Relaxed structures: ScAl6BN8

In ScAl6BN8, every N atom was replaced by P, As or Sb. Each began in the structure of ScAl6BN8, and the atoms and the lattice relaxed within its symmetry.

ScAl6BN8 (P3m1), unstable to distortion according to a learned potential, relaxed in r2SCAN:
{"group": "P3m1", "cell": {"a": 3.095, "c": 19.975}, "sites": [["Al", "1a", 0, 0, 0.1119], ["Al", "1a", 0, 0, 0.6373], ["Al", "1c", "2/3", "1/3", 0.2369], ["Al", "1c", "2/3", "1/3", 0.5123], ["Al", "1c", "2/3", "1/3", 0.7623], ["Al", "1c", "2/3", "1/3", 0.9864], ["B", "1a", 0, 0, 0.8835], ["N", "1a", 0, 0, 0.2065], ["N", "1a", 0, 0, 0.4813], ["N", "1a", 0, 0, 0.732], ["N", "1a", 0, 0, 0.9588], ["N", "1c", "2/3", "1/3", 0.0812], ["N", "1c", "2/3", "1/3", 0.3307], ["N", "1c", "2/3", "1/3", 0.607], ["N", "1c", "2/3", "1/3", 0.8579], ["Sc", "1a", 0, 0, 0.3742]]}

ScAl6BP8 (P3m1), unstable to distortion according to a learned potential, relaxed in PBEsol:
{"group": "P3m1", "cell": {"a": 3.794, "c": 25.575}, "sites": [["Al", "1a", 0, 0, 0.1152], ["Al", "1a", 0, 0, 0.6367], ["Al", "1c", "2/3", "1/3", 0.2404], ["Al", "1c", "2/3", "1/3", 0.5116], ["Al", "1c", "2/3", "1/3", 0.7618], ["Al", "1c", "2/3", "1/3", 0.9902], ["B", "1a", 0, 0, 0.8794], ["P", "1a", 0, 0, 0.2079], ["P", "1a", 0, 0, 0.4782], ["P", "1a", 0, 0, 0.7294], ["P", "1a", 0, 0, 0.9571], ["P", "1c", "2/3", "1/3", 0.0827], ["P", "1c", "2/3", "1/3", 0.3323], ["P", "1c", "2/3", "1/3", 0.6043], ["P", "1c", "2/3", "1/3", 0.8553], ["Sc", "1a", 0, 0, 0.3775]]}

ScAl6BAs8 (P3m1), unstable to distortion according to a learned potential, relaxed in PBEsol:
{"group": "P3m1", "cell": {"a": 3.938, "c": 26.515}, "sites": [["Al", "1a", 0, 0, 0.116], ["Al", "1a", 0, 0, 0.636], ["Al", "1c", "2/3", "1/3", 0.2411], ["Al", "1c", "2/3", "1/3", 0.5109], ["Al", "1c", "2/3", "1/3", 0.761], ["Al", "1c", "2/3", "1/3", 0.9909], ["As", "1a", 0, 0, 0.2088], ["As", "1a", 0, 0, 0.4772], ["As", "1a", 0, 0, 0.7287], ["As", "1a", 0, 0, 0.9581], ["As", "1c", "2/3", "1/3", 0.0836], ["As", "1c", "2/3", "1/3", 0.333], ["As", "1c", "2/3", "1/3", 0.6036], ["As", "1c", "2/3", "1/3", 0.8547], ["B", "1a", 0, 0, 0.8792], ["Sc", "1a", 0, 0, 0.3772]]}

ScAl6BSb8 (P3m1), relaxed in PBEsol:
{"group": "P3m1", "cell": {"a": 4.264, "c": 28.833}, "sites": [["Al", "1a", 0, 0, 0.1161], ["Al", "1a", 0, 0, 0.6362], ["Al", "1c", "2/3", "1/3", 0.2412], ["Al", "1c", "2/3", "1/3", 0.5112], ["Al", "1c", "2/3", "1/3", 0.7614], ["Al", "1c", "2/3", "1/3", 0.9911], ["B", "1a", 0, 0, 0.878], ["Sb", "1a", 0, 0, 0.2087], ["Sb", "1a", 0, 0, 0.4771], ["Sb", "1a", 0, 0, 0.7287], ["Sb", "1a", 0, 0, 0.9579], ["Sb", "1c", "2/3", "1/3", 0.0835], ["Sb", "1c", "2/3", "1/3", 0.3329], ["Sb", "1c", "2/3", "1/3", 0.6036], ["Sb", "1c", "2/3", "1/3", 0.8546], ["Sc", "1a", 0, 0, 0.3777]]}
